Hf2TaWC4 (I4/mmm)

Hf2TaWC4 was derived from Hf2TaNbC4 (I4/mmm; itself made from NbC by substitution) by replacing Nb by W.

We optimised the atoms and lattice with plane-wave r2SCAN in our DFT code, keeping the symmetry. For comparison we relaxed it with PBEsol (our DFT code) and the machine-learned potential PET-OMat-S.

Computing times, on virtual CPUs of a shared AMD EPYC server
Method | k-points | One run
r2SCAN (our DFT code) | 11×11×11 | 54 s on 1 CPU
r2SCAN (GPAW) | 11×11×11 | not given
PBEsol (our DFT code) | 11×11×11 | 49 s on 1 CPU
TPSS (VASP) | 11×11×11 | not given
rMS-RPBEl (VASP) | 11×11×11 | not given
HSE06 (our DFT code) | 9×9×9 | 1.9 min on 8 CPUs
PET-OMat-S | n/a | under 1 s on 1 CPU
One run is the wall time to compute the 8-atom cell from scratch, at fixed geometry with those k-points, plus any analysis of its bands, orbitals and charges, which differs between methods.

The formation energy's elemental references include diamond-cubic C. The density of states is a broadened average over interpolated bands, and can be 20% or more from the value at the Fermi level itself.

The crystal is tetragonal (I4/mmm). Its primitive cell in POSCAR format:
Hf2TaWC4
1.0
-2.2582 2.2582 4.5016
2.2582 -2.2582 4.5016
2.2582 2.2582 -4.5016
C W Hf Ta
4 1 2 1
Direct
0 0.5 0.5
0.2469 0.2469 0
0.5 0 0.5
0.7531 0.7531 0
0.5 0.5 0
0.75 0.25 0.5
0.25 0.75 0.5
0 0 0

At 0 K, PBEsol finds an imaginary vibration in a supercell of 512 atoms, which may only come from too few k-points.

Property | r2SCAN | PBEsol | PET-OMat-S
Formation energy (eV/atom) | −0.717 | −0.653 | −0.626
Volume per atom (Å³) | 11.48 | 11.27 | 11.57
Bulk modulus (GPa) | n/a | 307 | 282
Density of states at E_F (states/eV per atom) | 0.27 | 0.28 | n/a
Shear modulus (GPa) | n/a | 218 | 196
Debye temperature from elasticity (K) | n/a | 576 | 549
Highest phonon at Γ (cm⁻¹) | n/a | 696 | 683

It has no band gap in r2SCAN. It has none in HSE06 either.